Pt10InGa (C2/m)

Pt10InGa was built from Pt5In (Cmmm) by replacing 50% of the In by Ga in an ordered pattern.

How was it computed?
We optimised the atoms and lattice with plane-wave r2SCAN in our DFT code, keeping the symmetry. For comparison we relaxed it with the hybrid HSE06 (our DFT code) and PBEsol (our DFT code).

Computing times, on virtual CPUs of a shared AMD EPYC server
Method | k-points | One run
r2SCAN (our DFT code) | 6×6×6 | 2.2 min on 1 CPU
PBEsol (our DFT code) | 6×6×6 | 88 s on 1 CPU
rSCAN (VASP) | 6×6×6 | not given
OFR2 (VASP) | 6×6×6 | not given
HSE06 (our DFT code) | 6×6×6 | 98 s on 12 CPUs
One run is the wall time to compute the 12-atom cell from scratch, at fixed geometry with those k-points, plus any analysis of its bands, orbitals and charges, which differs between methods.

HSE06 tends to make a metal's bands too wide and its moments too large, so a GGA is often nearer to measurement. The density of states is a broadened average over interpolated bands, and can be 20% or more from the value at the Fermi level itself.

Where are the atoms?
data_Pt10InGa
_symmetry_space_group_name_H-M 'C2/m'
_symmetry_Int_Tables_number 12
_cell_length_a 7.99
_cell_length_b 7.918
_cell_length_c 6.205
_cell_angle_alpha 90
_cell_angle_beta 108.71
_cell_angle_gamma 90
loop_
_atom_site_label
_atom_site_fract_x
_atom_site_fract_y
_atom_site_fract_z
Ga1 0 0 0
In1 0 0.5 0
Pt1 0.25 0.25 0
Pt2 0.0845 0.2484 0.337
Pt3 0.1633 0 0.6794
Pt4 0.3266 0 0.3272

What does the calculation predict?
Formation energy (eV/atom): r2SCAN gives −0.279, HSE06 gives −0.357, PBEsol gives −0.250
Volume per atom (Å³): r2SCAN gives 15.49, HSE06 gives 15.38, PBEsol gives 15.25
Bulk modulus (GPa): PBEsol gives 252
Density of states within 0.4 eV of E_F (states/eV per atom): r2SCAN gives 0.78, HSE06 gives 0.63, PBEsol gives 0.83
Shear modulus (GPa): PBEsol gives 66
Debye temperature from elasticity (K): PBEsol gives 251

It has no band gap in r2SCAN, and the states at the Fermi level are mainly Pt d. It has none in HSE06 either. The machine-learned potential PET-OMat-S disagrees on the shear modulus, giving 47 GPa.

What is known of its stability?
At 0 K, r2SCAN finds no imaginary vibration at the zone centre. Its r2SCAN energy of mixing from Pt5In and Pt5Ga in the Cmmm structure is +7 meV/atom.